Relaxed structures: Cu2CdSnSe4

The amount of Pd in Cu2CdSnSe4 was varied, by putting it in place of one Cu atom in cells of 40 and 16 atoms. In each cell the atoms and the lattice relaxed.

Pd substituting for Cu in Cu2CdSnSe4 (I-42m), 10% Pd, relaxed in r2SCAN:
{"group": "I-4", "cell": {"a": 13.099, "c": 11.517}, "sites": [["Cd", "2b", 0, 0, 0.5], ["Cd", "8g", 0.1005, 0.3002, 0.9964], ["Cu", "2d", 0, 0.5, 0.75], ["Cu", "8g", 0.0987, 0.8009, 0.2494], ["Cu", "8g", 0.1012, 0.8003, 0.7507], ["Pd", "2c", 0, 0.5, 0.25], ["Se", "8g", 0.049, 0.6556, 0.3632], ["Se", "8g", 0.0494, 0.1474, 0.1384], ["Se", "8g", 0.0501, 0.1518, 0.6429], ["Se", "8g", 0.0546, 0.6485, 0.8593], ["Se", "8g", 0.2449, 0.2526, 0.3588], ["Sn", "2a", 0, 0, 0], ["Sn", "8g", 0.0984, 0.2981, 0.5015]]}

Pd substituting for Cu in Cu2CdSnSe4 (I-42m), 10% Pd, relaxed in PBEsol:
{"group": "I-4", "cell": {"a": 12.996, "c": 11.433}, "sites": [["Cd", "2b", 0, 0, 0.5], ["Cd", "8g", 0.1009, 0.3001, 0.9965], ["Cu", "2d", 0, 0.5, 0.75], ["Cu", "8g", 0.0987, 0.8013, 0.2493], ["Cu", "8g", 0.1013, 0.8001, 0.751], ["Pd", "2c", 0, 0.5, 0.25], ["Se", "8g", 0.0494, 0.1507, 0.6446], ["Se", "8g", 0.0499, 0.1487, 0.1402], ["Se", "8g", 0.0504, 0.6547, 0.3607], ["Se", "8g", 0.0532, 0.6488, 0.8578], ["Se", "8g", 0.2459, 0.2523, 0.3568], ["Sn", "2a", 0, 0, 0], ["Sn", "8g", 0.098, 0.2982, 0.5013]]}

Pd substituting for Cu in Cu2CdSnSe4 (I-42m), 25% Pd, relaxed in r2SCAN:
16
Lattice="2.94 2.908 5.8419 -2.94 -2.908 5.8419 5.8684 -5.8045 0" pbc="T T T"
Cu -0.003 -2.905 2.934
Cu 5.871 -2.899 2.921
Se 4.428 -4.378 4.185
Se 1.375 -1.443 4.253
Cd 2.979 -2.859 5.825
Cd 8.763 -2.94 5.825
Sn 0.065 -5.788 5.856
Sn 5.798 -5.827 5.856
Se 4.334 -7.235 7.465
Se 1.529 -4.38 7.465
Se 4.467 -1.382 7.469
Se 1.407 1.388 7.469
Pd -0.003 -2.905 8.756
Cu 5.871 -2.899 8.751
Se 4.375 -4.329 10.027
Se 1.559 -1.46 10.095

Pd substituting for Cu in Cu2CdSnSe4 (I-42m), 25% Pd, relaxed in PBEsol:
16
Lattice="2.9103 2.8861 5.8096 -2.9103 -2.8861 5.8096 5.8068 -5.7583 0" pbc="T T T"
Cu -0.003 -2.883 2.907
Cu 5.81 -2.876 2.919
Pd 2.907 0.003 2.904
Se 4.374 -4.341 4.14
Se 1.386 -1.451 4.207
Sn 5.745 -5.79 5.822
Sn 0.055 -5.734 5.822
Cd 2.953 -2.852 5.796
Cd 8.667 -2.9 5.796
Se 4.282 -7.19 7.449
Se 1.518 -4.333 7.449
Se 4.407 -1.384 7.444
Se 1.407 1.391 7.444
Cu 5.81 -2.876 8.698
Se 4.336 -4.297 9.949
Se 1.517 -1.428 10.016
